Relaxed structures: AuCu3

In AuCu3, every Cu atom was replaced by Zn, Pd or Ag. Each began in the structure of AuCu3, and the atoms and the lattice relaxed within its symmetry.

AuZn3 (Pm-3m), relaxed in PW91 (SIESTA):
{"group": "Pm-3m", "cell": {"a": 3.903}, "sites": [["Au", "1a", 0, 0, 0], ["Zn", "3c", 0, 0.5, 0.5]]}

AuPd3 (Pm-3m), relaxed in PW91 (SIESTA):
{"group": "Pm-3m", "cell": {"a": 4.001}, "sites": [["Au", "1a", 0, 0, 0], ["Pd", "3c", 0, 0.5, 0.5]]}

AuAg3 (Pm-3m), relaxed in PW91 (SIESTA):
{"group": "Pm-3m", "cell": {"a": 4.133}, "sites": [["Ag", "3c", 0, 0.5, 0.5], ["Au", "1a", 0, 0, 0]]}

AuPd3 (Pm-3m), held on the lattice of AuCu3, relaxed in PBEsol (VASP):
{"group": "Pm-3m", "cell": {"a": 3.713}, "sites": [["Au", "1a", 0, 0, 0], ["Pd", "3c", 0, 0.5, 0.5]]}

AuPd3 (Pm-3m), held on the lattice of AuCu3, relaxed in PBE (GPAW):
{"group": "Pm-3m", "cell": {"a": 3.795}, "sites": [["Au", "1a", 0, 0, 0], ["Pd", "3c", 0, 0.5, 0.5]]}

AuPd3 (Pm-3m), held on the lattice of AuCu3, relaxed in r2SCAN (VASP):
{"group": "Pm-3m", "cell": {"a": 3.737}, "sites": [["Au", "1a", 0, 0, 0], ["Pd", "3c", 0, 0.5, 0.5]]}

AuPd3 (Pm-3m), held on the lattice of AuCu3, relaxed in PW91 (SIESTA):
{"group": "Pm-3m", "cell": {"a": 3.779}, "sites": [["Au", "1a", 0, 0, 0], ["Pd", "3c", 0, 0.5, 0.5]]}
